Relaxed structures: LiSbSn2O6

In LiSbSn2O6, one Sn atom in 6 (site 1 of 2) was replaced by Nb or In. All runs used one cell of 30 atoms, in which the atoms and the lattice relaxed.

Nb substituting for Sn (site 1 of 2) in LiSbSn2O6 (R3), 1 in 6, relaxed in PBE (VASP):
30
Lattice="2.818 4.8809 0 2.818 -4.8809 0 0 0 -14.4055" pbc="T T T"
Sn 0 0 -14.378
O 3.365 -3.146 -13.439
O 1.23 -1.341 -13.439
O 3.86 -0.394 -13.439
Sb 2.818 1.627 -12.754
Sn 2.818 -1.627 -12.067
O 2.226 0.174 -11.169
O 4.372 1.841 -11.169
O 1.855 2.866 -11.169
Li 0 0 -10.263
Sn 2.818 1.627 -9.662
O 4.072 0.302 -8.722
O 1.043 1.204 -8.722
O 3.339 3.376 -8.722
Sb 2.818 -1.627 -7.956
Nb 0 0 -7.353
O 2.321 -3.185 -6.513
O 4.415 -1.278 -6.513
O 1.717 -0.418 -6.513
Li 2.818 1.627 -5.16
Sn 2.818 -1.627 -4.72
O 3.338 0.139 -3.828
O 1.269 1.92 -3.828
O 3.846 2.822 -3.828
Sb 0 0 -3.072
Sn 2.818 1.627 -2.383
O 1.551 0.201 -1.498
O 4.686 1.243 -1.498
O 2.216 3.437 -1.498
Li 2.818 -1.627 -0.562

In substituting for Sn (site 1 of 2) in LiSbSn2O6 (R3), 1 in 6, relaxed in PBE (VASP):
30
Lattice="2.7918 4.8355 0 2.7918 -4.8355 0 0 0 -14.3195" pbc="T T T"
O 3.334 -3.117 -13.364
O 1.217 -1.329 -13.364
O 3.824 -0.389 -13.364
Sb 2.792 1.612 -12.712
Sn 2.792 -1.612 -11.971
O 2.112 0.183 -11.106
O 4.369 1.737 -11.106
O 1.895 2.915 -11.106
Li 0 0 -10.528
Sn 2.792 1.612 -9.579
O 3.798 0.009 -8.643
O 0.9 1.542 -8.643
O 3.677 3.285 -8.643
Sb 2.792 -1.612 -7.739
In 0 0 -7.203
O 2.091 -2.991 -6.303
O 4.336 -1.529 -6.303
O 1.948 -0.316 -6.303
Li 2.792 1.612 -5.42
Sn 2.792 -1.612 -4.742
O 3.348 0.105 -3.793
O 1.209 1.884 -3.793
O 3.819 2.846 -3.793
Sb 0 0 -3.11
Sn 2.792 1.612 -2.418
O 1.557 0.195 -1.507
O 4.637 1.251 -1.507
O 2.182 3.39 -1.507
Li 2.792 -1.612 -0.59
Sn 0 0 -0.01
